Zn3Ga2Ge3N8 (P-4)

The starting structure is that of GaAl3N4 (P-43m), with Al replaced by equal parts of Zn and Ge in one ordered arrangement.

Structure relaxed by r2SCAN in our DFT code. Relaxed separately: PBEsol (our DFT code), the machine-learned potential PET-OMat-S and r2SCAN+rVV10 (our DFT code).

Computing times, on virtual CPUs of a shared AMD EPYC server
Method | k-points | One run
r2SCAN (our DFT code) | 5×5×3 | 43 s on 1 CPU
r2SCAN (VASP) | 5×5×3 | not given
PBEsol (our DFT code) | 5×5×3 | 26 s on 1 CPU
r2SCAN+rVV10 (our DFT code) | 5×5×3 | 20 s on 1 CPU
MVS (VASP) | 5×5×3 | not given
HSE06 (VASP) | 3×3×2 | not given
PET-OMat-S | n/a | under 1 s on 1 CPU
One run is the wall time to compute the 16-atom cell from scratch, at fixed geometry with those k-points, plus any analysis of its bands, orbitals and charges, which differs between methods. Semilocal runs correct the energies, forces and stresses of HSE06 (VASP) for a coarse k-mesh, and a single run's time leaves them out.

The crystal is tetragonal (P-4). Its primitive cell in POSCAR format:
Zn3Ga2Ge3N8
1.0
4.532 0 0
0 4.532 0
0 0 8.8575
N Zn Ga Ge
8 3 2 3
Direct
0.7251 0.7588 0.3815
0.2749 0.2412 0.3815
0.2564 0.7738 0.1314
0.7436 0.2262 0.1314
0.7738 0.7436 0.8686
0.2262 0.2564 0.8686
0.2412 0.7251 0.6185
0.7588 0.2749 0.6185
0 0.5 0.2447
0.5 0.5 0
0.5 0 0.7553
0 0 0
0 0 0.5
0.5 0 0.2465
0 0.5 0.7535
0.5 0.5 0.5

Zn has 4 N at 1.97 to 2.10 Å; Ga has 4 N at 1.94 to 1.96 Å; Ge has 4 N at 1.82 to 1.91 Å.

Property | Method and value
Formation energy (eV/atom) | r2SCAN gives −0.372, PBEsol gives −0.336, PET-OMat-S gives −0.279, r2SCAN+rVV10 gives −0.432
Bulk modulus (GPa) | PBEsol gives 182, PET-OMat-S gives 158
Shear modulus (GPa) | PBEsol gives 97, PET-OMat-S gives 95

At 0 K, PBEsol finds no imaginary vibration at the zone centre.